Crystal record: KNa2Sb (R3m)

KNa2Sb was built from KNa2P (R3m) by replacing P by Sb.

How was it computed?
VASP relaxed the cell in r2SCAN, with PBE PAW potentials (Na_pv, K_sv, Sb), a 450 eV cutoff, Gaussian smearing of 0.1 eV. That geometry also served for the hybrid HSE06 (VASP).

Computing times, on virtual CPUs of a shared Intel Xeon server
Method | k-points | One run
r2SCAN (VASP) | 9×9×9 | 3.3 min on 1 CPU
SCAN (VASP) | 9×9×9 | 8.3 min on 1 CPU
OFR2 (VASP) | 9×9×9 | 87 s on 2 CPUs
r2SCAN50 (VASP) | 5×5×5 | 4.8 min on 6 CPUs
HSE06 (VASP) | 5×5×5 | 4.8 min on 8 CPUs
One run is the wall time to compute the 4-atom cell from scratch, at fixed geometry with those k-points, plus any analysis of its bands, orbitals and charges, which differs between methods.

Spin-orbit coupling is left out of the gap, though the crystal holds Sb. A mobility here is the drift mobility that phonons alone allow, with no impurities, defects or alloy disorder; a Hall mobility can be 0.6 to 2 times that. It is from the Boltzmann equation at the r2SCAN geometry, with bands fitted to a separate HSE06 run and spin–orbit coupling added. The phonons and couplings are PBEsol's, as the program for them takes no meta-GGA. The phonons are adjusted to match the speeds of sound and zone-centre vibrations of r2SCAN (VASP), and PBEsol's permittivity is lowered by a rule tuned to measured ones. In tests with r2SCAN the mobility was 0.7 to 1.2 times the highest measured one for the purest crystals (Si, Ge, GaAs and InP). Across 33 crystals this ratio was typically 1.3, as it was with PBEsol, and between 0.8 and 5 in four cases out of five. A change of under about 10% can be numerical. For holes, two kinds of valley lie so close in energy that HSE06's usual error could change the mobility greatly.

What does the calculation predict?
Property | r2SCAN | HSE06
Band gap (eV) | 0.58 | 0.67
Formation energy (eV/atom) | −0.522 | n/a
Volume per atom (Å³) | 37.10 | n/a
Electron mobility at 300 K (mean over directions), in cm²/(V s) | 425 | n/a

In r2SCAN the gap is nearly direct; the valence edge is mainly Sb p; the conduction edge is mainly Sb s and Na s. r2SCAN50 typically makes a semiconductor's gap 2.2 eV too wide. The hybrid r2SCAN50 in the program VASP disagrees on the band gap, giving 2.38 eV. WC in the program GPAW disagrees on the band gap, giving 0.19 eV.

What has been measured?
A sample of this composition has been made, with a cell that fits Fm-3m (quoted by Villachica, 1966).

What is known of its stability?
At 0 K, r2SCAN finds no imaginary vibration at the zone centre.

Where are the atoms?
data_KNa2Sb
_symmetry_space_group_name_H-M 'R3m'
_symmetry_Int_Tables_number 160
_cell_length_a 5.351
_cell_length_b 5.351
_cell_length_c 17.955
_cell_angle_alpha 90
_cell_angle_beta 90
_cell_angle_gamma 120
loop_
_atom_site_label
_atom_site_fract_x
_atom_site_fract_y
_atom_site_fract_z
Na1 0 0 0.8109
Na2 0 0 0.5326
Sb1 0 0 0.2004
K1 0 0 0.9982